Relaxed structures: Ta3Nb2VN6

Biaxial strain was applied to Ta3Nb2VN6 in the (100) plane. Positive strain is tensile. Indices refer to the conventional cell of the ordered crystal (Pm). The atoms and the rest of the lattice relaxed, so that the only stress is the imposed one.

Ta3Nb2VN6 (Pm), -1% biaxial strain in the (100) plane, relaxed in PBE (VASP):
{"group": "Pm", "cell": {"a": 5.846, "b": 2.903, "c": 7.558, "beta": 101.96}, "sites": [["N", "1a", 0.2244, 0, 0.3891], ["N", "1a", 0.5563, 0, 0.7179], ["N", "1a", 0.8889, 0, 0.057], ["N", "1b", 0.2231, 0.5, 0.8892], ["N", "1b", 0.558, 0.5, 0.2289], ["N", "1b", 0.8816, 0.5, 0.5514], ["Nb", "1a", 0.9426, 0, 0.7733], ["Nb", "1b", 0.2815, 0.5, 0.6085], ["Ta", "1a", 0.2806, 0, 0.115], ["Ta", "1b", 0.6113, 0.5, 0.9439], ["Ta", "1b", 0.9394, 0.5, 0.2817], ["V", "1a", 0.6125, 0, 0.4442]]}

Ta3Nb2VN6 (Pm), -2% biaxial strain in the (100) plane, relaxed in PBE (VASP):
{"group": "Pm", "cell": {"a": 5.88, "b": 2.874, "c": 7.481, "beta": 101.79}, "sites": [["N", "1a", 0.2234, 0, 0.389], ["N", "1a", 0.5567, 0, 0.7171], ["N", "1a", 0.8889, 0, 0.0566], ["N", "1b", 0.2233, 0.5, 0.889], ["N", "1b", 0.5586, 0.5, 0.2296], ["N", "1b", 0.8806, 0.5, 0.5514], ["Nb", "1a", 0.9425, 0, 0.7735], ["Nb", "1b", 0.2816, 0.5, 0.6087], ["Ta", "1a", 0.2809, 0, 0.1151], ["Ta", "1b", 0.6114, 0.5, 0.944], ["Ta", "1b", 0.9394, 0.5, 0.2816], ["V", "1a", 0.6127, 0, 0.4444]]}

Ta3Nb2VN6 (Pm), -3% biaxial strain in the (100) plane, relaxed in PBE (VASP):
{"group": "Pm", "cell": {"a": 5.916, "b": 2.845, "c": 7.405, "beta": 101.62}, "sites": [["N", "1a", 0.2221, 0, 0.3888], ["N", "1a", 0.5571, 0, 0.7164], ["N", "1a", 0.8888, 0, 0.0563], ["N", "1b", 0.2234, 0.5, 0.8888], ["N", "1b", 0.5592, 0.5, 0.2302], ["N", "1b", 0.8792, 0.5, 0.5514], ["Nb", "1a", 0.9427, 0, 0.7737], ["Nb", "1b", 0.282, 0.5, 0.609], ["Ta", "1a", 0.2813, 0, 0.1152], ["Ta", "1b", 0.6116, 0.5, 0.9441], ["Ta", "1b", 0.9394, 0.5, 0.2817], ["V", "1a", 0.6132, 0, 0.4446]]}

Ta3Nb2VN6 (Pm), -3% biaxial strain in the (100) plane, other dimensions held, relaxed in PBE (VASP):
{"group": "Pm", "cell": {"a": 5.808, "b": 2.845, "c": 7.405, "beta": 101.79}, "sites": [["N", "1a", 0.2246, 0, 0.3892], ["N", "1a", 0.557, 0, 0.7167], ["N", "1a", 0.8895, 0, 0.0565], ["N", "1b", 0.2232, 0.5, 0.8887], ["N", "1b", 0.5585, 0.5, 0.2302], ["N", "1b", 0.8795, 0.5, 0.5514], ["Nb", "1a", 0.9425, 0, 0.7734], ["Nb", "1b", 0.2815, 0.5, 0.6087], ["Ta", "1a", 0.2808, 0, 0.115], ["Ta", "1b", 0.6114, 0.5, 0.944], ["Ta", "1b", 0.9395, 0.5, 0.2817], ["V", "1a", 0.6121, 0, 0.4445]]}
